Relaxed structures: Ba4Sr4Ge4AsSe15

A second As atom was put on Se sites at different distances from the first, in As-doped BaSrGeSe4. All runs used one cell of 28 atoms, in which the atoms and the lattice relaxed.

Ba4Sr4Ge4AsSe15 (Cm), spin-polarized, relaxed in HSE06:
{"group": "Cm", "cell": {"a": 14.234, "b": 14.191, "c": 9.473, "beta": 117.23}, "sites": [["As", "2a", 0.4831, 0, 0.615], ["Ba", "2a", 0.2196, 0, 0.4313], ["Ba", "2a", 0.2259, 0.5, 0.4321], ["Ba", "4b", 0.0279, 0.2495, 0.5701], ["Ge", "2a", 0.1667, 0.5, 0.8009], ["Ge", "2a", 0.1696, 0, 0.8097], ["Ge", "4b", 0.0817, 0.2517, 0.1939], ["Se", "2a", 0.2076, 0, 0.0766], ["Se", "2a", 0.2094, 0.5, 0.0721], ["Se", "2a", 0.4876, 0.5, 0.6317], ["Se", "4b", 0.0393, 0.2572, 0.9249], ["Se", "4b", 0.2526, 0.1278, 0.7557], ["Se", "4b", 0.2532, 0.372, 0.7508], ["Se", "4b", 0.2637, 0.2511, 0.3686], ["Se", "4b", 0.499, 0.3772, 0.246], ["Se", "4b", 0.4992, 0.1213, 0.2524], ["Sr", "2a", 0.4605, 0.5, 0.9424], ["Sr", "2a", 0.4638, 0, 0.9523], ["Sr", "4b", 0.2867, 0.2532, 0.0556]]}

Ba4Sr4Ge4AsSe15 (Cm), spin-polarized, relaxed in PBEsol:
{"group": "Cm", "cell": {"a": 13.998, "b": 13.767, "c": 9.342, "beta": 116.94}, "sites": [["As", "2a", 0.4812, 0, 0.6104], ["Ba", "2a", 0.2215, 0.5, 0.434], ["Ba", "2a", 0.2223, 0, 0.4339], ["Ba", "4b", 0.0286, 0.2515, 0.5675], ["Ge", "2a", 0.1628, 0.5, 0.801], ["Ge", "2a", 0.1695, 0, 0.8082], ["Ge", "4b", 0.0807, 0.2513, 0.1938], ["Se", "2a", 0.2088, 0, 0.0798], ["Se", "2a", 0.2165, 0.5, 0.0821], ["Se", "2a", 0.4852, 0.5, 0.6257], ["Se", "4b", 0.0383, 0.2572, 0.9199], ["Se", "4b", 0.2557, 0.1315, 0.7539], ["Se", "4b", 0.2561, 0.3687, 0.7521], ["Se", "4b", 0.2651, 0.2503, 0.3757], ["Se", "4b", 0.4947, 0.1181, 0.2502], ["Se", "4b", 0.4962, 0.3812, 0.2481], ["Sr", "2a", 0.46, 0.5, 0.941], ["Sr", "2a", 0.4669, 0, 0.9426], ["Sr", "4b", 0.2872, 0.2533, 0.0593]]}

Ba4Sr4Ge4AsSe15 (Cm), spin-polarized, relaxed in r2SCAN:
{"group": "Cm", "cell": {"a": 14.182, "b": 14.2, "c": 9.458, "beta": 117.01}, "sites": [["As", "2a", 0.4832, 0, 0.6154], ["Ba", "2a", 0.22, 0, 0.4307], ["Ba", "2a", 0.2264, 0.5, 0.4315], ["Ba", "4b", 0.0273, 0.2495, 0.5705], ["Ge", "2a", 0.1668, 0.5, 0.8002], ["Ge", "2a", 0.1705, 0, 0.809], ["Ge", "4b", 0.081, 0.2514, 0.1948], ["Se", "2a", 0.2087, 0, 0.0765], ["Se", "2a", 0.2103, 0.5, 0.0723], ["Se", "2a", 0.4879, 0.5, 0.6312], ["Se", "4b", 0.0387, 0.2558, 0.9252], ["Se", "4b", 0.2536, 0.1282, 0.7551], ["Se", "4b", 0.2538, 0.3716, 0.7504], ["Se", "4b", 0.2636, 0.2508, 0.3694], ["Se", "4b", 0.4979, 0.3777, 0.2467], ["Se", "4b", 0.4982, 0.1209, 0.2522], ["Sr", "2a", 0.4604, 0.5, 0.9428], ["Sr", "2a", 0.4638, 0, 0.9513], ["Sr", "4b", 0.287, 0.2527, 0.0553]]}

Ba2Sr2Ge2AsSe7 (P1), close pair, relaxed in HSE06:
28
Lattice="-4.1066 -0.3917 -8.2566 7.1591 7.4806 0.0414 6.8007 -7.1064 -0.4022" pbc="T T T"
Se 1.813 -1.928 -8.059
Sr 7.639 1.525 -8.112
Sr 0.935 1.131 -7.911
Se 2.353 5.729 -7.703
Ge 4.122 -5.522 -7.147
Se 5.579 -3.769 -6.592
Se -1.377 -0.334 -6.294
Ge 4.502 1.538 -6.202
Se 5.788 3.544 -6.151
As 5.883 -0.479 -5.836
Se 9.462 1.943 -5.614
Se 2.356 1.968 -5.307
Ba 3.07 -2.097 -5.051
Ba 3.373 5.271 -4.732
Ba 6.364 -5.667 -3.98
As 7.107 -1.09 -3.783
Ba 6.974 2.193 -3.446
Se 0.408 -1.921 -3.076
Se 11.001 0.186 -2.562
Se 4.128 -3.605 -2.389
Se 3.856 0.181 -2.376
Ge 5.389 -1.577 -2.135
Se 4.446 3.655 -1.878
Ge 5.713 5.607 -1.576
Se 7.581 -4.802 -1.101
Sr 8.884 -1.669 -0.807
Sr 2.239 -1.772 -0.53
Se 8.357 1.516 -0.293

Ba2Sr2Ge2AsSe7 (P1), close pair, relaxed in PBEsol:
28
Lattice="-3.9945 -0.3813 -8.1908 6.9886 7.2972 0.028 6.6619 -6.9535 -0.4205" pbc="T T T"
Sr 7.488 1.508 -8.064
Se 1.702 -2.001 -7.969
Sr 0.968 1.118 -7.853
Se 2.28 5.557 -7.608
Ge 4.084 -5.399 -7.119
Se 5.508 -3.603 -6.593
Se -1.254 -0.355 -6.234
Ge 4.443 1.505 -6.112
Se 5.743 3.511 -6.129
As 5.846 -0.516 -5.779
Se 9.285 1.849 -5.558
Se 2.288 1.925 -5.218
Ba 2.99 -1.978 -5.036
Ba 3.359 5.172 -4.704
Ba 6.176 -5.497 -3.993
As 7.047 -1.148 -3.746
Ba 6.845 2.121 -3.425
Se 0.397 -1.829 -3.087
Se 10.687 0.219 -2.561
Se 3.943 -3.587 -2.421
Se 3.818 0.225 -2.435
Ge 5.273 -1.602 -2.139
Se 4.303 3.511 -1.917
Ge 5.545 5.482 -1.57
Se 7.434 -4.767 -1.161
Sr 8.635 -1.693 -0.906
Sr 2.191 -1.681 -0.553
Se 8.16 1.428 -0.275

Ba2Sr2Ge2AsSe7 (P1), close pair, relaxed in r2SCAN:
28
Lattice="-4.0841 -0.3979 -8.2897 7.1396 7.449 0.0389 6.7695 -7.0641 -0.4141" pbc="T T T"
Sr 7.623 1.521 -8.156
Se 1.797 -1.961 -8.09
Sr 0.947 1.15 -7.946
Se 2.304 5.614 -7.724
Ge 4.122 -5.493 -7.188
Se 5.559 -3.714 -6.667
Se -1.331 -0.338 -6.312
Ge 4.515 1.534 -6.216
Se 5.795 3.545 -6.183
As 5.908 -0.483 -5.839
Se 9.449 1.934 -5.648
Se 2.361 1.922 -5.312
Ba 3.044 -2.016 -5.08
Ba 3.38 5.279 -4.76
Ba 6.323 -5.58 -4.018
As 7.098 -1.134 -3.781
Ba 6.984 2.177 -3.46
Se 0.401 -1.887 -3.089
Se 10.95 0.225 -2.579
Se 4.068 -3.59 -2.408
Se 3.862 0.203 -2.387
Ge 5.36 -1.581 -2.136
Se 4.42 3.632 -1.928
Ge 5.68 5.587 -1.597
Se 7.561 -4.85 -1.123
Sr 8.832 -1.664 -0.871
Sr 2.211 -1.732 -0.53
Se 8.322 1.519 -0.28

Ba2Sr2Ge2AsSe7 (P1), middle pair, relaxed in HSE06:
28
Lattice="-4.5113 0.0233 -8.6189 7.2572 6.7105 -0.0028 7.2819 -6.7348 0.0233" pbc="T T T"
Sr 0.6 1.689 -8.146
Se 1.758 -1.721 -7.961
Sr 8 1.629 -7.971
Se 1.885 5.226 -7.976
Ge 4.273 -5.045 -6.958
Ge 4.226 1.675 -6.966
Se 5.739 -3.301 -6.455
Se -1.589 -0.097 -6.545
Se 5.628 -0.109 -6.483
Se 5.697 3.403 -6.429
Se 2.374 1.667 -5.507
Se 9.7 1.698 -5.424
Ba 3.305 -1.764 -4.885
Ba 3.234 5.077 -4.948
Ba 6.881 -5.026 -3.793
Ba 6.66 1.632 -3.706
As 7.687 -1.691 -3.247
Se 0.451 -1.599 -3.105
As 11.376 0.283 -2.197
Se 4.345 -3.937 -2.086
Se 4.259 -0.221 -2.081
Se 4.362 3.637 -2.118
Ge 6.042 -1.719 -1.674
Ge 5.865 5.421 -1.636
Se 8.206 -4.949 -0.601
Se 8.073 1.733 -0.592
Sr 2.076 -1.869 -0.439
Sr 9.276 -1.737 -0.447

Ba2Sr2Ge2AsSe7 (P1), middle pair, relaxed in PBEsol:
28
Lattice="-4.3942 0.0394 -8.4698 7.0968 6.5862 -0.0303 7.1539 -6.6456 0.0038" pbc="T T T"
Sr 0.624 1.694 -8.019
Sr 7.849 1.594 -7.873
Se 1.741 -1.685 -7.799
Se 1.868 5.073 -7.826
Ge 4.222 -4.971 -6.856
Ge 4.191 1.646 -6.86
Se 5.695 -3.225 -6.351
Se -1.493 -0.106 -6.434
Se 5.601 -0.137 -6.362
Se 5.674 3.377 -6.336
Se 2.348 1.639 -5.381
Se 9.504 1.628 -5.323
Ba 3.181 4.979 -4.896
Ba 3.26 -1.735 -4.815
Ba 6.753 -4.973 -3.749
Ba 6.539 1.616 -3.662
As 7.549 -1.669 -3.268
Se 0.462 -1.604 -3.113
As 11.108 0.242 -2.203
Se 4.222 -3.815 -2.091
Se 4.147 -0.152 -2.07
Se 4.205 3.537 -2.112
Ge 5.892 -1.727 -1.685
Ge 5.738 5.31 -1.639
Se 8.029 -4.905 -0.664
Se 7.94 1.642 -0.653
Sr 2.063 -1.846 -0.453
Sr 9.077 -1.704 -0.456

Ba2Sr2Ge2AsSe7 (P1), middle pair, relaxed in r2SCAN:
28
Lattice="-4.4877 0.0203 -8.6022 7.2374 6.7294 -0.0099 7.2543 -6.7456 0.0152" pbc="T T T"
Sr 0.604 1.697 -8.137
Sr 7.978 1.629 -7.974
Se 1.885 5.218 -7.967
Se 1.757 -1.721 -7.949
Ge 4.234 1.681 -6.958
Ge 4.273 -5.056 -6.946
Se -1.561 -0.099 -6.524
Se 5.636 -0.105 -6.472
Se 5.73 -3.302 -6.448
Se 5.702 3.418 -6.431
Se 2.382 1.673 -5.491
Se 9.668 1.704 -5.424
Ba 3.223 5.088 -4.951
Ba 3.286 -1.76 -4.881
Ba 6.87 -5.039 -3.782
Ba 6.662 1.652 -3.704
As 7.66 -1.689 -3.25
Se 0.445 -1.617 -3.115
As 11.325 0.287 -2.207
Se 4.318 -3.929 -2.094
Se 4.236 -0.189 -2.085
Se 4.335 3.631 -2.121
Ge 6.011 -1.706 -1.687
Ge 5.835 5.425 -1.647
Se 8.187 -4.971 -0.613
Se 8.053 1.733 -0.604
Sr 2.079 -1.867 -0.446
Sr 9.245 -1.728 -0.448

Ba2Sr2Ge2AsSe7 (P1), far pair, relaxed in HSE06:
28
Lattice="-4.5058 0.0777 -8.6502 7.2288 6.6402 -0.036 7.3327 -6.7494 0.0354" pbc="T T T"
Sr 0.77 1.66 -8.249
Sr 7.948 1.913 -8.195
Se 1.882 -1.628 -8.027
Se 1.909 4.92 -8.039
Ge 4.137 -5.386 -6.999
Ge 4.18 1.884 -7.039
Se 5.791 -3.755 -6.474
Se 5.742 0.2 -6.537
Se 5.672 3.813 -6.496
As -1.451 -0.216 -6.44
Se 9.584 1.615 -5.533
Se 2.406 1.75 -5.533
Ba 3.451 -1.72 -4.894
Ba 3.077 5.09 -4.725
Ba 6.756 1.6 -3.687
Ba 6.799 -5.025 -3.587
Se 0.348 -1.664 -3.184
As 7.659 -1.71 -3.224
Se 4.284 -3.428 -2.138
Se 4.335 0.049 -2.145
Se 4.324 3.234 -2.146
Se 11.681 0.02 -1.988
Ge 5.866 -1.707 -1.734
Ge 5.777 4.978 -1.639
Sr 2.082 -1.641 -0.664
Se 8.269 1.657 -0.661
Se 8.163 -5.142 -0.606
Sr 9.337 -1.802 -0.529

Ba2Sr2Ge2AsSe7 (P1), far pair, relaxed in PBEsol:
28
Lattice="-4.429 0.0091 -8.4938 7.1633 6.5161 -0.0134 7.1678 -6.5169 0.0038" pbc="T T T"
Sr 0.765 1.586 -8.027
Sr 7.831 1.763 -7.986
Se 1.806 -1.61 -7.838
Se 1.862 4.872 -7.836
Ge 4.141 -5.125 -6.865
Ge 4.19 1.684 -6.892
Se 5.691 -3.353 -6.383
Se 5.687 -0.092 -6.405
Se 5.617 3.603 -6.381
As -1.314 -0.163 -6.297
Se 2.378 1.63 -5.368
Se 9.466 1.651 -5.369
Ba 3.277 -1.654 -4.844
Ba 3.147 4.959 -4.745
Ba 6.649 1.593 -3.693
Ba 6.682 -4.836 -3.608
As 7.568 -1.616 -3.239
Se 0.367 -1.635 -3.144
Se 4.171 -3.319 -2.097
Se 4.195 0.103 -2.139
Se 11.394 0.146 -2.058
Se 4.233 3.141 -2.108
Ge 5.824 -1.616 -1.708
Ge 5.725 4.901 -1.616
Se 8.108 1.608 -0.691
Se 7.991 -4.882 -0.648
Sr 2.027 -1.545 -0.552
Sr 9.151 -1.679 -0.511

Ba2Sr2Ge2AsSe7 (P1), far pair, relaxed in r2SCAN:
28
Lattice="-4.4891 0.0627 -8.6279 7.2172 6.6681 -0.032 7.3 -6.7549 0.0265" pbc="T T T"
Sr 0.763 1.644 -8.225
Sr 7.929 1.91 -8.177
Se 1.876 -1.642 -8.002
Se 1.893 4.935 -8.007
Ge 4.141 -5.383 -6.98
Ge 4.179 1.862 -7.02
Se 5.777 -3.722 -6.467
Se 5.743 0.176 -6.518
Se 5.678 3.811 -6.479
As -1.425 -0.22 -6.419
Se 9.563 1.634 -5.509
Se 2.403 1.738 -5.507
Ba 3.399 -1.716 -4.892
Ba 3.075 5.104 -4.737
Ba 6.744 1.623 -3.686
Ba 6.789 -5.031 -3.592
Se 0.352 -1.673 -3.179
As 7.635 -1.699 -3.219
Se 4.26 -3.43 -2.138
Se 4.305 0.059 -2.147
Se 4.307 3.248 -2.141
Se 11.632 0.041 -2.001
Ge 5.839 -1.701 -1.741
Ge 5.754 5 -1.638
Se 8.244 1.657 -0.666
Se 8.141 -5.14 -0.614
Sr 2.076 -1.634 -0.649
Sr 9.319 -1.79 -0.521
